Relaxed structures: MgCu2Zn3O6

In MgCu2Zn3O6, every Mg atom was replaced by Ca or Sn. Each began in the structure of MgCu2Zn3O6, and the atoms and the lattice relaxed within its symmetry.

CaCu2Zn3O6 (P31m), spin-polarized, relaxed in PBEsol:
{"group": "P31m", "cell": {"a": 5.643, "c": 5.362}, "sites": [["Ca", "1a", 0, 0, 0.9978], ["Cu", "2b", "1/3", "2/3", 0.0015], ["O", "1a", 0, 0, 0.4243], ["O", "2b", "1/3", "2/3", 0.3736], ["O", "3c", 0, 0.6251, 0.8672], ["Zn", "3c", 0, 0.6547, 0.5026]]}

SnCu2Zn3O6 (P31m), unstable to distortion according to a learned potential, relaxed in PBEsol:
{"group": "P31m", "cell": {"a": 5.598, "c": 5.477}, "sites": [["Cu", "2b", "1/3", "2/3", 0.032], ["O", "1a", 0, 0, 0.3664], ["O", "2b", "1/3", "2/3", 0.3871], ["O", "3c", 0, 0.6693, 0.8593], ["Sn", "1a", 0, 0, 0.995], ["Zn", "3c", 0, 0.6556, 0.5015]]}

SnCu2Zn3O6 (P31m), unstable to distortion according to a learned potential, relaxed in HSE06:
{"group": "P31m", "cell": {"a": 5.684, "c": 5.457}, "sites": [["Cu", "2b", "1/3", "2/3", 0.0337], ["O", "1a", 0, 0, 0.3584], ["O", "2b", "1/3", "2/3", 0.3963], ["O", "3c", 0, 0.6817, 0.8577], ["Sn", "1a", 0, 0, 0.9917], ["Zn", "3c", 0, 0.6533, 0.4995]]}
